BaCa8AsP5 (P1)

This crystal was modelled from BaSr8As6 (R-3) by replacing Sr by Ca, then replacing 83.3% of the As by P in an ordered pattern.

We optimised the atoms and lattice with plane-wave PBEsol. We then ran the hybrid HSE06 on the result. For comparison we relaxed it with r2SCAN.

Computing times, on virtual CPUs of a shared Intel Xeon server
Method | k-points | One run
PBEsol | 4×4×4 | 3.4 min on 1 CPU
r2SCAN | 4×4×4 | 2.5 min on 1 CPU
HSE06 | 2×2×2 | 2.1 min on 1 CPU
One run is the wall time to compute the 15-atom cell from scratch, at fixed geometry with those k-points, plus any analysis of its bands, orbitals and charges, which differs between methods.

The formation energy's elemental references include orthorhombic P.

Property | PBEsol | HSE06 | r2SCAN
Band gap (eV) | 1.36 | 2.11 | 1.84
Formation energy (eV/atom) | −1.126 | n/a | −1.321
Volume per atom (Å³) | 27.42 | n/a | 28.44
Mean static permittivity | 16.6 | n/a | 15.2
Bulk modulus (GPa) | n/a | n/a | 42
Harmonic-mean hole mass (m_e) | n/a | n/a | 0.74
Mean electronic permittivity | 7.40 | n/a | 6.36

In PBEsol the gap is indirect; the valence edge is mainly P p and As p.

At 0 K, PBEsol finds no imaginary vibration at the zone centre.

The crystal is triclinic (P1). Its primitive cell in extended XYZ format, in Å:
15
Lattice="4.0756 2.3406 7.2028 -4.0588 2.3384 7.1942 0.0065 -4.6835 7.1999" pbc="T T T"
As -1.265 2.35 8.863
P 1.303 -2.355 12.669
P 2.704 -0.068 8.915
P -2.689 0.069 12.674
P -1.39 -2.293 8.927
P 1.411 2.278 12.682
Ca 0.036 0.023 14.414
Ca 0.016 -0.024 7.17
Ca -1.315 2.348 11.901
Ca 1.316 -2.329 9.712
Ca 2.72 -0.034 11.895
Ca -2.715 0 9.711
Ca -1.368 -2.323 11.935
Ca 1.431 2.323 9.724
Ba 4.05 -2.341 14.389